Relaxed structures: Pb5C3Ge2

Hydrostatic pressure was applied to Pb5C3Ge2. The atoms and the lattice relaxed at each pressure.

Pb5C3Ge2 (P3m1), unstable to distortion according to a learned potential, relaxed in rev-vdW-DF2 (VASP):
{"group": "P3m1", "cell": {"a": 3.723, "c": 19.515}, "sites": [["C", "1b", "1/3", "2/3", 0.9485], ["C", "1c", "2/3", "1/3", 0.1068], ["C", "1c", "2/3", "1/3", 0.7881], ["Ge", "1a", 0, 0, 0.2952], ["Ge", "1b", "1/3", "2/3", 0.5693], ["Pb", "1a", 0, 0, 0.1494], ["Pb", "1b", "1/3", "2/3", 0.4036], ["Pb", "1b", "1/3", "2/3", 0.8299], ["Pb", "1c", "2/3", "1/3", 0.6701], ["Pb", "1c", "2/3", "1/3", 0.9892]]}

Pb5C3Ge2 (P3m1), at 1.5 GPa, relaxed in rev-vdW-DF2 (VASP):
{"group": "P3m1", "cell": {"a": 3.686, "c": 19.361}, "sites": [["C", "1b", "1/3", "2/3", 0.9485], ["C", "1c", "2/3", "1/3", 0.1075], ["C", "1c", "2/3", "1/3", 0.7875], ["Ge", "1a", 0, 0, 0.2962], ["Ge", "1b", "1/3", "2/3", 0.5659], ["Pb", "1a", 0, 0, 0.1508], ["Pb", "1b", "1/3", "2/3", 0.405], ["Pb", "1b", "1/3", "2/3", 0.8298], ["Pb", "1c", "2/3", "1/3", 0.669], ["Pb", "1c", "2/3", "1/3", 0.9898]]}

Pb5C3Ge2 (P3m1), at 3 GPa, relaxed in rev-vdW-DF2 (VASP):
{"group": "P3m1", "cell": {"a": 3.653, "c": 19.24}, "sites": [["C", "1b", "1/3", "2/3", 0.9484], ["C", "1c", "2/3", "1/3", 0.108], ["C", "1c", "2/3", "1/3", 0.787], ["Ge", "1a", 0, 0, 0.2967], ["Ge", "1b", "1/3", "2/3", 0.564], ["Pb", "1a", 0, 0, 0.1518], ["Pb", "1b", "1/3", "2/3", 0.406], ["Pb", "1b", "1/3", "2/3", 0.8297], ["Pb", "1c", "2/3", "1/3", 0.6682], ["Pb", "1c", "2/3", "1/3", 0.9902]]}

Pb5C3Ge2 (P3m1), at 4.5 GPa, relaxed in rev-vdW-DF2 (VASP):
{"group": "P3m1", "cell": {"a": 3.624, "c": 19.138}, "sites": [["C", "1b", "1/3", "2/3", 0.9483], ["C", "1c", "2/3", "1/3", 0.1083], ["C", "1c", "2/3", "1/3", 0.7866], ["Ge", "1a", 0, 0, 0.297], ["Ge", "1b", "1/3", "2/3", 0.5625], ["Pb", "1a", 0, 0, 0.1527], ["Pb", "1b", "1/3", "2/3", 0.4066], ["Pb", "1b", "1/3", "2/3", 0.8297], ["Pb", "1c", "2/3", "1/3", 0.6677], ["Pb", "1c", "2/3", "1/3", 0.9907]]}
